Relaxed structures: Hf2S3Se

Hydrostatic pressure was applied to Hf2S3Se. The atoms and the lattice relaxed at each pressure.

Hf2S3Se (P3m1), relaxed in PBE+D3(BJ) (GPAW):
{"group": "P3m1", "cell": {"a": 3.633, "c": 11.66}, "sites": [["Hf", "1a", 0, 0, 0.5024], ["Hf", "1a", 0, 0, 0.9912], ["S", "1b", "1/3", "2/3", 0.6263], ["S", "1c", "2/3", "1/3", 0.3784], ["S", "1c", "2/3", "1/3", 0.8694], ["Se", "1b", "1/3", "2/3", 0.1323]]}

Hf2S3Se (P3m1), at 2 GPa, relaxed in PBE+D3(BJ) (GPAW):
{"group": "P3m1", "cell": {"a": 3.599, "c": 11.327}, "sites": [["Hf", "1a", 0, 0, 0.5025], ["Hf", "1a", 0, 0, 0.9911], ["S", "1b", "1/3", "2/3", 0.6306], ["S", "1c", "2/3", "1/3", 0.3742], ["S", "1c", "2/3", "1/3", 0.865], ["Se", "1b", "1/3", "2/3", 0.1366]]}

Hf2S3Se (P3m1), at 4 GPa, relaxed in PBE+D3(BJ) (GPAW):
{"group": "P3m1", "cell": {"a": 3.57, "c": 11.121}, "sites": [["Hf", "1a", 0, 0, 0.5026], ["Hf", "1a", 0, 0, 0.9911], ["S", "1b", "1/3", "2/3", 0.6335], ["S", "1c", "2/3", "1/3", 0.3713], ["S", "1c", "2/3", "1/3", 0.8621], ["Se", "1b", "1/3", "2/3", 0.1395]]}

Hf2S3Se (P3m1), at 8 GPa, relaxed in PBE+D3(BJ) (GPAW):
{"group": "P3m1", "cell": {"a": 3.517, "c": 10.854}, "sites": [["Hf", "1a", 0, 0, 0.5027], ["Hf", "1a", 0, 0, 0.9911], ["S", "1b", "1/3", "2/3", 0.6377], ["S", "1c", "2/3", "1/3", 0.3671], ["S", "1c", "2/3", "1/3", 0.8578], ["Se", "1b", "1/3", "2/3", 0.1436]]}
